Crystal record: LiCa3Ru2Ga6 (R3m)

This crystal was built from Ca2RuGa3 (R-3m) by replacing 25% of the Ca by Li in an ordered pattern.

How was it computed?
r2SCAN: meta-GGA DFT, gave the structure
HSE06: hybrid DFT, relaxed for itself
PBEsol: plane-wave DFT, relaxed for itself

Computing times, on virtual CPUs of a shared AMD EPYC server
Method | k-points | One run
r2SCAN | 7×7×7 | 2.8 min on 1 CPU
PBEsol | 7×7×7 | 91 s on 1 CPU
HSE06 | 7×7×7 | 77 s on 16 CPUs
One run is the wall time to compute the 12-atom cell from scratch, at fixed geometry with those k-points, plus any analysis of its bands, orbitals and charges, which differs between methods.

HSE06 tends to make a metal's bands too wide and its moments too large, so a GGA is often nearer to measurement. The density of states is a broadened average over interpolated bands, and can be 20% or more from the value at the Fermi level itself.

What does the calculation predict?
Formation energy (eV/atom): r2SCAN gives −0.429, HSE06 gives −0.411, PBEsol gives −0.403
Volume per atom (Å³): r2SCAN gives 18.23, HSE06 gives 18.38, PBEsol gives 17.88
Bulk modulus (GPa): PBEsol gives 84
Density of states within 0.4 eV of E_F (states/eV per atom): r2SCAN gives 0.53, HSE06 gives 0.44, PBEsol gives 0.57
Shear modulus (GPa): PBEsol gives 48

It has no band gap in r2SCAN, and the states at the Fermi level are mainly Ga p and Ru d. It has none in HSE06 either.

What is known of its stability?
At 0 K, r2SCAN finds no imaginary vibration at the zone centre. Its r2SCAN energy of mixing from Ca2RuGa3 and Li2RuGa3 in the R-3m structure is +9 meV/atom.

Where are the atoms?
data_LiCa3Ru2Ga6
_symmetry_space_group_name_H-M 'R3m'
_symmetry_Int_Tables_number 160
_cell_length_a 5.476
_cell_length_b 5.476
_cell_length_c 25.275
_cell_angle_alpha 90
_cell_angle_beta 90
_cell_angle_gamma 120
loop_
_atom_site_label
_atom_site_fract_x
_atom_site_fract_y
_atom_site_fract_z
Li1 0 0 0.1799
Ca1 0 0 0.6877
Ca2 0 0 0.311
Ca3 0 0 0.8154
Ga1 0.1652 0.3304 0.0855
Ga2 0.0007 0.5004 0.2494
Ru1 0 0 0.9986
Ru2 0 0 0.5027